Crystal record: CuTaW2 (P4mm)

CuTaW2 was derived from TiTaW2 (P4mm; itself made from W by substitution) by replacing Ti by Cu.

The DFT code relaxed the cell in PBEsol, with the DFT code's soft PAW datasets, plane waves to 420 eV, Gaussian smearing of 0.1 eV. A copy was also relaxed with the machine-learned potential SevenNet-0.

Computing times, on virtual CPUs of a shared Intel Xeon (Granite Rapids) server
Method | k-points | One run
PBEsol | 13×13×6 | 69 s on 1 CPU
r2SCAN | 13×13×6 | 77 s on 1 CPU
SevenNet-0 | n/a | under 1 s on 1 CPU
One run is the wall time to compute the 4-atom cell from scratch, at fixed geometry with those k-points, plus any analysis of its bands, orbitals and charges, which differs between methods.

The plasma energy is the unscreened one, from the bands' slopes on the Fermi surface, which was sampled on a fine grid of its own, and not on the k-mesh. It is not the plasmon's energy, which is shifted by transitions between bands. Among metals that have been measured, Drude fits to optical data mostly come within 10% of such values for simple and noble metals. They are up to about 40% lower for transition metals and their compounds, and lower still for strongly correlated ones. The mean over directions is a root mean square. Spin-orbit coupling can matter with Ta and W: in tests on metals with 5d elements, it lowered the plasma energy by 5% typically and 17% at most. The resistivity is only the part that phonons cause in a perfect, ordered crystal, by the Boltzmann equation with harmonic phonons and no thermal expansion. In tests, half of 39 compounds measured 1.2 to 2 times PBEsol's, in part from their defects. A third measured more, carbides often several times as much, and a few somewhat less. Spin-orbit coupling is left out, and can matter with Ta or W: in tests with Ta, W, Re, Ir and Pt, leaving it out put the resistivity 4 to 36% low. The mean over directions is the inverse of the mean conductivity, and is near a polycrystal's value.

The crystal is tetragonal (P4mm). Its primitive cell in POSCAR format:
CuTaW2
1.0
3.2089 0 0
0 3.2089 0
0 0 5.8837
Cu Ta W
1 1 2
Direct
0.5 0.5 0.7479
0 0 0.9898
0.5 0.5 0.2578
0 0 0.5045

Property | PBEsol | SevenNet-0
Formation energy (eV/atom) | 0.142 | 0.054
Volume per atom (Å³) | 15.15 | 15.48
Resistivity from phonons at 300 K (mean over directions), in μΩ cm | 15.41 | n/a
Drude plasma energy (mean over directions), in eV | 3.88 | n/a

It has no band gap in PBEsol, and the states at the Fermi level are mainly W d and Ta d.

At 0 K, PBEsol finds no imaginary vibration in a supercell of 72 atoms. In PBEsol it is unstable against its elements.